Relaxed structures: Ga2O3

In Ga2O3, one O atom in 24 was replaced by P, As or Se. All runs used one cell of 40 atoms, in which the atoms and the lattice relaxed.

Ga2O3 (R-3c), relaxed in r2SCAN+D3(BJ):
{"group": "R-3c", "cell": {"a": 4.973, "c": 13.401}, "sites": [["Ga", "12c", 0, 0, 0.1446], ["O", "18e", 0, 0.3036, 0.25]]}

P substituting for O in Ga2O3 (R-3c), 1 in 24, spin-polarized, relaxed in HSE06:
{"group": "C2", "cell": {"a": 10.883, "b": 10.128, "c": 7.325, "beta": 94.67}, "sites": [["Ga", "4c", 0.1007, 0.2496, 0.3856], ["Ga", "4c", 0.104, 0.7515, 0.887], ["Ga", "4c", 0.1092, 0.249, 0.9056], ["Ga", "4c", 0.1201, 0.7583, 0.4037], ["Ga", "4c", 0.1417, 0.5026, 0.1092], ["Ga", "4c", 0.1424, 0.9996, 0.091], ["Ga", "4c", 0.1446, 0.0095, 0.6083], ["Ga", "4c", 0.1577, 0.4797, 0.6346], ["O", "2a", 0, 0.403, 0], ["O", "2a", 0, 0.9011, 0], ["O", "2b", 0, 0.098, 0.5], ["O", "4c", 0.074, 0.6774, 0.1569], ["O", "4c", 0.0767, 0.1712, 0.1462], ["O", "4c", 0.0767, 0.315, 0.6626], ["O", "4c", 0.0832, 0.8368, 0.6512], ["O", "4c", 0.174, 0.4209, 0.3446], ["O", "4c", 0.1744, 0.9272, 0.3388], ["O", "4c", 0.175, 0.0776, 0.8491], ["O", "4c", 0.1768, 0.5763, 0.8625], ["O", "4c", 0.2386, 0.1566, 0.4997], ["O", "4c", 0.2474, 0.8475, 0.9989], ["P", "2b", 0, 0.5858, 0.5]]}

P substituting for O in Ga2O3 (R-3c), 1 in 24, spin-polarized, relaxed in PBEsol:
{"group": "C2", "cell": {"a": 10.867, "b": 10.151, "c": 7.359, "beta": 94.41}, "sites": [["Ga", "4c", 0.1014, 0.2496, 0.3866], ["Ga", "4c", 0.1047, 0.7514, 0.8873], ["Ga", "4c", 0.1087, 0.2489, 0.9038], ["Ga", "4c", 0.1182, 0.758, 0.4013], ["Ga", "4c", 0.1419, 0.0001, 0.0922], ["Ga", "4c", 0.142, 0.502, 0.1093], ["Ga", "4c", 0.1446, 0.0087, 0.6086], ["Ga", "4c", 0.1576, 0.4812, 0.6348], ["O", "2a", 0, 0.4026, 0], ["O", "2a", 0, 0.9008, 0], ["O", "2b", 0, 0.0983, 0.5], ["O", "4c", 0.074, 0.6773, 0.1547], ["O", "4c", 0.0756, 0.1719, 0.1465], ["O", "4c", 0.0771, 0.3149, 0.6607], ["O", "4c", 0.081, 0.8362, 0.6517], ["O", "4c", 0.1736, 0.9275, 0.3397], ["O", "4c", 0.1747, 0.4213, 0.3451], ["O", "4c", 0.1753, 0.0774, 0.849], ["O", "4c", 0.1781, 0.5764, 0.8628], ["O", "4c", 0.2399, 0.1555, 0.4987], ["O", "4c", 0.248, 0.848, 0.9989], ["P", "2b", 0, 0.5859, 0.5]]}

P substituting for O in Ga2O3 (R-3c), 1 in 24, spin-polarized, relaxed in r2SCAN:
{"group": "C2", "cell": {"a": 10.871, "b": 10.131, "c": 7.335, "beta": 94.62}, "sites": [["Ga", "4c", 0.101, 0.2496, 0.3863], ["Ga", "4c", 0.1044, 0.7516, 0.8878], ["Ga", "4c", 0.1088, 0.2489, 0.9046], ["Ga", "4c", 0.1188, 0.758, 0.4026], ["Ga", "4c", 0.1422, 0, 0.0919], ["Ga", "4c", 0.1422, 0.5022, 0.1088], ["Ga", "4c", 0.1447, 0.0089, 0.6084], ["Ga", "4c", 0.1578, 0.4805, 0.6341], ["O", "2a", 0, 0.4031, 0], ["O", "2a", 0, 0.9014, 0], ["O", "2b", 0, 0.0978, 0.5], ["O", "4c", 0.0743, 0.6773, 0.1556], ["O", "4c", 0.0763, 0.1715, 0.1467], ["O", "4c", 0.0769, 0.3151, 0.6617], ["O", "4c", 0.082, 0.8366, 0.652], ["O", "4c", 0.174, 0.9271, 0.3393], ["O", "4c", 0.1748, 0.4206, 0.3442], ["O", "4c", 0.1749, 0.0776, 0.849], ["O", "4c", 0.1775, 0.5765, 0.8621], ["O", "4c", 0.2391, 0.1564, 0.4998], ["O", "4c", 0.2478, 0.8476, 0.9993], ["P", "2b", 0, 0.5856, 0.5]]}

P substituting for O in Ga2O3 (R-3c), 1 in 24, spin-polarized, relaxed in r2SCAN+D3(BJ):
{"group": "C2", "cell": {"a": 10.842, "b": 10.106, "c": 7.311, "beta": 94.57}, "sites": [["Ga", "4c", 0.1012, 0.2497, 0.3871], ["Ga", "4c", 0.1047, 0.7515, 0.8882], ["Ga", "4c", 0.1085, 0.249, 0.9041], ["Ga", "4c", 0.1182, 0.7579, 0.4022], ["Ga", "4c", 0.142, 0.0002, 0.0923], ["Ga", "4c", 0.1425, 0.5021, 0.1086], ["Ga", "4c", 0.1444, 0.0086, 0.6085], ["Ga", "4c", 0.1584, 0.481, 0.6332], ["O", "2a", 0, 0.4032, 0], ["O", "2a", 0, 0.9012, 0], ["O", "2b", 0, 0.0978, 0.5], ["O", "4c", 0.0745, 0.6771, 0.1553], ["O", "4c", 0.076, 0.1718, 0.147], ["O", "4c", 0.0772, 0.3153, 0.6608], ["O", "4c", 0.0814, 0.8364, 0.6524], ["O", "4c", 0.1734, 0.9272, 0.3396], ["O", "4c", 0.1747, 0.0775, 0.8491], ["O", "4c", 0.1754, 0.4205, 0.3445], ["O", "4c", 0.1778, 0.5766, 0.8618], ["O", "4c", 0.2396, 0.156, 0.4996], ["O", "4c", 0.248, 0.8477, 0.9995], ["P", "2b", 0, 0.5853, 0.5]]}

As substituting for O in Ga2O3 (R-3c), 1 in 24, spin-polarized, relaxed in HSE06:
{"group": "C2", "cell": {"a": 10.916, "b": 10.158, "c": 7.358, "beta": 94.67}, "sites": [["As", "2b", 0, 0.5841, 0.5], ["Ga", "4c", 0.1, 0.2494, 0.3823], ["Ga", "4c", 0.1032, 0.7521, 0.8856], ["Ga", "4c", 0.1103, 0.2482, 0.9084], ["Ga", "4c", 0.1232, 0.76, 0.4046], ["Ga", "4c", 0.1408, 0.5034, 0.1103], ["Ga", "4c", 0.1423, 0.9991, 0.0882], ["Ga", "4c", 0.1454, 0.0112, 0.6082], ["Ga", "4c", 0.1579, 0.4751, 0.6445], ["O", "2a", 0, 0.403, 0], ["O", "2a", 0, 0.9012, 0], ["O", "2b", 0, 0.0983, 0.5], ["O", "4c", 0.0739, 0.6787, 0.1569], ["O", "4c", 0.076, 0.3128, 0.6668], ["O", "4c", 0.0775, 0.17, 0.1448], ["O", "4c", 0.0853, 0.8383, 0.6507], ["O", "4c", 0.1729, 0.4204, 0.3426], ["O", "4c", 0.1749, 0.9282, 0.3369], ["O", "4c", 0.1752, 0.0776, 0.8489], ["O", "4c", 0.1766, 0.5763, 0.8657], ["O", "4c", 0.2364, 0.1588, 0.5007], ["O", "4c", 0.2467, 0.8472, 0.9991]]}

As substituting for O in Ga2O3 (R-3c), 1 in 24, spin-polarized, relaxed in PBEsol:
{"group": "C2", "cell": {"a": 10.901, "b": 10.183, "c": 7.383, "beta": 94.36}, "sites": [["As", "2b", 0, 0.5834, 0.5], ["Ga", "4c", 0.1009, 0.2494, 0.3844], ["Ga", "4c", 0.1042, 0.7519, 0.8865], ["Ga", "4c", 0.1094, 0.2484, 0.906], ["Ga", "4c", 0.1207, 0.7597, 0.4017], ["Ga", "4c", 0.1414, 0.5026, 0.1101], ["Ga", "4c", 0.1416, 0, 0.0895], ["Ga", "4c", 0.1451, 0.0101, 0.6085], ["Ga", "4c", 0.1588, 0.4768, 0.6435], ["O", "2a", 0, 0.4027, 0], ["O", "2a", 0, 0.9011, 0], ["O", "2b", 0, 0.0986, 0.5], ["O", "4c", 0.074, 0.6784, 0.1543], ["O", "4c", 0.076, 0.1712, 0.1455], ["O", "4c", 0.0769, 0.3128, 0.6637], ["O", "4c", 0.0825, 0.8375, 0.6513], ["O", "4c", 0.1733, 0.9286, 0.338], ["O", "4c", 0.1741, 0.4208, 0.3437], ["O", "4c", 0.1754, 0.0775, 0.8487], ["O", "4c", 0.1784, 0.5765, 0.8656], ["O", "4c", 0.2384, 0.1571, 0.4993], ["O", "4c", 0.2476, 0.848, 0.9991]]}

As substituting for O in Ga2O3 (R-3c), 1 in 24, spin-polarized, relaxed in r2SCAN:
{"group": "C2", "cell": {"a": 10.904, "b": 10.162, "c": 7.363, "beta": 94.61}, "sites": [["As", "2b", 0, 0.584, 0.5], ["Ga", "4c", 0.1004, 0.2493, 0.3837], ["Ga", "4c", 0.1037, 0.7521, 0.8866], ["Ga", "4c", 0.1097, 0.2482, 0.9072], ["Ga", "4c", 0.1218, 0.7597, 0.4031], ["Ga", "4c", 0.1415, 0.503, 0.1097], ["Ga", "4c", 0.142, 0.9996, 0.0893], ["Ga", "4c", 0.1453, 0.0104, 0.6083], ["Ga", "4c", 0.1582, 0.476, 0.6433], ["O", "2a", 0, 0.4032, 0], ["O", "2a", 0, 0.9015, 0], ["O", "2b", 0, 0.098, 0.5], ["O", "4c", 0.0742, 0.6786, 0.1553], ["O", "4c", 0.0764, 0.313, 0.6652], ["O", "4c", 0.0769, 0.1706, 0.1454], ["O", "4c", 0.0838, 0.838, 0.6515], ["O", "4c", 0.174, 0.4202, 0.3426], ["O", "4c", 0.1742, 0.9282, 0.3376], ["O", "4c", 0.1751, 0.0775, 0.8488], ["O", "4c", 0.1774, 0.5765, 0.865], ["O", "4c", 0.2372, 0.1583, 0.5006], ["O", "4c", 0.2472, 0.8474, 0.9995]]}

As substituting for O in Ga2O3 (R-3c), 1 in 24, spin-polarized, relaxed in r2SCAN+D3(BJ):
{"group": "C2", "cell": {"a": 10.872, "b": 10.137, "c": 7.337, "beta": 94.54}, "sites": [["As", "2b", 0, 0.5835, 0.5], ["Ga", "4c", 0.1007, 0.2494, 0.3848], ["Ga", "4c", 0.1041, 0.752, 0.8871], ["Ga", "4c", 0.1093, 0.2484, 0.9064], ["Ga", "4c", 0.1209, 0.7595, 0.4024], ["Ga", "4c", 0.1417, 0, 0.0897], ["Ga", "4c", 0.1419, 0.5028, 0.1095], ["Ga", "4c", 0.145, 0.0099, 0.6083], ["Ga", "4c", 0.1591, 0.4767, 0.642], ["O", "2a", 0, 0.4034, 0], ["O", "2a", 0, 0.9015, 0], ["O", "2b", 0, 0.098, 0.5], ["O", "4c", 0.0745, 0.6783, 0.1548], ["O", "4c", 0.0764, 0.1711, 0.1459], ["O", "4c", 0.0769, 0.3132, 0.6639], ["O", "4c", 0.0829, 0.8377, 0.652], ["O", "4c", 0.1733, 0.9282, 0.3379], ["O", "4c", 0.1747, 0.42, 0.343], ["O", "4c", 0.1749, 0.0776, 0.8488], ["O", "4c", 0.178, 0.5767, 0.8645], ["O", "4c", 0.2379, 0.1577, 0.5004], ["O", "4c", 0.2475, 0.8476, 0.9998]]}

Se substituting for O in Ga2O3 (R-3c), 1 in 24, relaxed in HSE06:
{"group": "C2", "cell": {"a": 10.991, "b": 10.1, "c": 7.308, "beta": 94.83}, "sites": [["Ga", "4c", 0.1021, 0.2493, 0.3901], ["Ga", "4c", 0.1067, 0.2515, 0.9028], ["Ga", "4c", 0.1071, 0.7511, 0.8911], ["Ga", "4c", 0.1227, 0.7536, 0.3894], ["Ga", "4c", 0.1406, 0.0053, 0.6118], ["Ga", "4c", 0.1408, 0.0024, 0.0908], ["Ga", "4c", 0.1442, 0.5008, 0.1068], ["Ga", "4c", 0.1655, 0.4808, 0.6282], ["O", "2a", 0, 0.4046, 0], ["O", "2a", 0, 0.9037, 0], ["O", "2b", 0, 0.0978, 0.5], ["O", "4c", 0.0751, 0.1742, 0.1483], ["O", "4c", 0.0788, 0.3184, 0.6581], ["O", "4c", 0.0814, 0.6786, 0.1429], ["O", "4c", 0.0832, 0.8328, 0.6543], ["O", "4c", 0.1697, 0.9258, 0.3375], ["O", "4c", 0.1726, 0.079, 0.85], ["O", "4c", 0.1765, 0.4199, 0.3478], ["O", "4c", 0.1799, 0.5762, 0.856], ["O", "4c", 0.2383, 0.152, 0.502], ["O", "4c", 0.2492, 0.3502, 0.0017], ["Se", "2b", 0, 0.5905, 0.5]]}

Se substituting for O in Ga2O3 (R-3c), 1 in 24, relaxed in PBEsol:
{"group": "C2", "cell": {"a": 10.986, "b": 10.128, "c": 7.334, "beta": 94.63}, "sites": [["Ga", "4c", 0.103, 0.2491, 0.3907], ["Ga", "4c", 0.1066, 0.2517, 0.9014], ["Ga", "4c", 0.1072, 0.7509, 0.891], ["Ga", "4c", 0.1205, 0.754, 0.3883], ["Ga", "4c", 0.1403, 0.0047, 0.6122], ["Ga", "4c", 0.1404, 0.0027, 0.0913], ["Ga", "4c", 0.1444, 0.5007, 0.1074], ["Ga", "4c", 0.1663, 0.4817, 0.6278], ["O", "2a", 0, 0.4044, 0], ["O", "2a", 0, 0.9032, 0], ["O", "2b", 0, 0.0984, 0.5], ["O", "4c", 0.0743, 0.1747, 0.1484], ["O", "4c", 0.0791, 0.3186, 0.6567], ["O", "4c", 0.0803, 0.8321, 0.6539], ["O", "4c", 0.0805, 0.6784, 0.1424], ["O", "4c", 0.1683, 0.9267, 0.3385], ["O", "4c", 0.1731, 0.0789, 0.85], ["O", "4c", 0.1782, 0.4196, 0.348], ["O", "4c", 0.1807, 0.5762, 0.8564], ["O", "4c", 0.2396, 0.1512, 0.5014], ["O", "4c", 0.2494, 0.3504, 0.0015], ["Se", "2b", 0, 0.5891, 0.5]]}

Se substituting for O in Ga2O3 (R-3c), 1 in 24, relaxed in r2SCAN:
{"group": "C2", "cell": {"a": 10.981, "b": 10.106, "c": 7.316, "beta": 94.8}, "sites": [["Ga", "4c", 0.1025, 0.2492, 0.3905], ["Ga", "4c", 0.1066, 0.2515, 0.9022], ["Ga", "4c", 0.1072, 0.7511, 0.8915], ["Ga", "4c", 0.1212, 0.7538, 0.3891], ["Ga", "4c", 0.1407, 0.005, 0.6118], ["Ga", "4c", 0.1407, 0.0026, 0.0913], ["Ga", "4c", 0.1445, 0.5008, 0.1068], ["Ga", "4c", 0.1658, 0.4812, 0.6279], ["O", "2a", 0, 0.4047, 0], ["O", "2a", 0, 0.9038, 0], ["O", "2b", 0, 0.0978, 0.5], ["O", "4c", 0.0748, 0.1744, 0.1485], ["O", "4c", 0.079, 0.3185, 0.6576], ["O", "4c", 0.0811, 0.6785, 0.1428], ["O", "4c", 0.0816, 0.8328, 0.6546], ["O", "4c", 0.1691, 0.9261, 0.338], ["O", "4c", 0.1726, 0.0789, 0.8499], ["O", "4c", 0.1777, 0.4195, 0.3475], ["O", "4c", 0.1803, 0.5763, 0.8559], ["O", "4c", 0.2389, 0.152, 0.502], ["O", "4c", 0.2493, 0.3501, 0.0014], ["Se", "2b", 0, 0.5895, 0.5]]}

Se substituting for O in Ga2O3 (R-3c), 1 in 24, relaxed in r2SCAN+D3(BJ):
{"group": "C2", "cell": {"a": 10.945, "b": 10.082, "c": 7.296, "beta": 94.75}, "sites": [["Ga", "4c", 0.1025, 0.2492, 0.3907], ["Ga", "4c", 0.1066, 0.2515, 0.902], ["Ga", "4c", 0.1071, 0.751, 0.8914], ["Ga", "4c", 0.1206, 0.7539, 0.3892], ["Ga", "4c", 0.1406, 0.0026, 0.0914], ["Ga", "4c", 0.1406, 0.0048, 0.6116], ["Ga", "4c", 0.1446, 0.5008, 0.107], ["Ga", "4c", 0.1662, 0.4814, 0.6277], ["O", "2a", 0, 0.4049, 0], ["O", "2a", 0, 0.9037, 0], ["O", "2b", 0, 0.0979, 0.5], ["O", "4c", 0.0747, 0.1745, 0.1486], ["O", "4c", 0.0791, 0.3185, 0.6573], ["O", "4c", 0.0809, 0.6785, 0.1429], ["O", "4c", 0.081, 0.8326, 0.6544], ["O", "4c", 0.1686, 0.9263, 0.3382], ["O", "4c", 0.1727, 0.0789, 0.8498], ["O", "4c", 0.1782, 0.4193, 0.3474], ["O", "4c", 0.1804, 0.5765, 0.8559], ["O", "4c", 0.2393, 0.1519, 0.5017], ["O", "4c", 0.2494, 0.35, 0.0013], ["Se", "2b", 0, 0.5888, 0.5]]}
